Relaxed structures: WMn2Sn

The amount of Ti in WMn2Sn was varied, by putting it in place of one W atom in cells of 32 and 16 atoms. In each cell the atoms and the lattice relaxed.

WMn2Sn (Fm-3m), relaxed in LAK (VASP) (doubtful: a missing or small moment may come from starting with too little spin, or none):
{"group": "Fm-3m", "cell": {"a": 6.107}, "sites": [["Mn", "8c", 0.25, 0.25, 0.25], ["Sn", "4b", 0, 0, 0.5], ["W", "4a", 0, 0, 0]]}

Ti substituting for W in WMn2Sn (Fm-3m), 12.5% Ti, relaxed in PBE (GPAW):
{"group": "Fm-3m", "cell": {"a": 12.192}, "sites": [["Mn", "32f", 0.1246, 0.1246, 0.3754], ["Mn", "32f", 0.1268, 0.1268, 0.1268], ["Sn", "8c", 0.25, 0.25, 0.25], ["Sn", "24e", 0, 0, 0.2477], ["Ti", "4a", 0, 0, 0], ["W", "4b", 0, 0, 0.5], ["W", "24d", 0, 0.25, 0.25]]}

Ti substituting for W in WMn2Sn (Fm-3m), 25% Ti, spin-polarized, relaxed in PBE (GPAW):
{"group": "Pm-3m", "cell": {"a": 6.099}, "sites": [["Mn", "8g", 0.2527, 0.2527, 0.2527], ["Sn", "1b", 0.5, 0.5, 0.5], ["Sn", "3d", 0, 0, 0.5], ["Ti", "1a", 0, 0, 0], ["W", "3c", 0, 0.5, 0.5]]}

Ti substituting for W in WMn2Sn (Fm-3m), 25% Ti, spin-polarized, relaxed in LAK (VASP) (doubtful):
{"group": "Pm-3m", "cell": {"a": 6.452}, "sites": [["Mn", "8g", 0.251, 0.251, 0.251], ["Sn", "1b", 0.5, 0.5, 0.5], ["Sn", "3d", 0, 0, 0.5], ["Ti", "1a", 0, 0, 0], ["W", "3c", 0, 0.5, 0.5]]}
